Relaxed structures: BaCO3

The amount of B in BaCO3 was varied, by putting it in place of one C atom in cells of 30 and 20 atoms. In each cell the atoms and the lattice relaxed.

B substituting for C in BaCO3 (C2/m), 16.7% B, spin-polarized, relaxed in PBEsol (Quantum ESPRESSO):
30
Lattice="7.4041 0 -0.0928 -3.7021 7.9083 0.0464 3.6997 0 7.9432" pbc="T T T"
Ba 3.685 0 -0.034
Ba 0.008 2.632 0.006
Ba 3.71 5.276 -0.04
O 1.642 1.187 1.518
O 5.342 1.512 1.521
O 5.357 3.751 1.519
O 1.655 4.157 1.565
O 1.64 6.397 1.568
O -2.06 6.721 1.564
B 1.286 0 2.103
C 5.008 2.634 2.081
C 1.306 5.274 2.127
O 8.034 0 3.204
O 4.378 2.641 3.198
O 0.676 5.267 3.245
Ba 5.556 0 3.918
Ba 5.571 5.295 3.919
Ba 1.869 2.613 3.965
O 6.768 2.638 4.668
O 3.066 5.271 4.714
O 3.062 0 4.754
C 9.79 0 5.75
C 6.102 2.638 5.764
C 2.4 5.27 5.811
O 9.429 1.121 6.298
O 5.752 1.517 6.318
O 5.737 3.757 6.309
O 5.727 6.787 6.345
O 2.035 4.151 6.356
O 2.05 6.392 6.365

B substituting for C in BaCO3 (C2/m), 25% B, spin-polarized, relaxed in PBEsol (Quantum ESPRESSO):
20
Lattice="0 5.2936 0 -7.4306 0 0.088 0.0027 -2.6468 7.966" pbc="T T T"
Ba -3.73 0 0.063
Ba -7.41 2.647 0.094
O -5.783 1.184 1.611
O -2.073 1.527 1.603
O -2.073 3.767 1.603
O -5.783 4.109 1.611
B -6.143 0 2.193
C -2.404 2.647 2.169
O -3.014 2.647 3.299
O -6.812 0 3.379
Ba -1.85 0 4.006
Ba -5.544 2.647 4.023
O -4.362 0 4.779
O -0.613 2.647 4.778
C -5.01 0 5.883
C -1.311 2.647 5.855
O -1.682 -1.527 6.395
O -5.358 -1.121 6.438
O -5.358 1.121 6.438
O -1.682 1.527 6.395
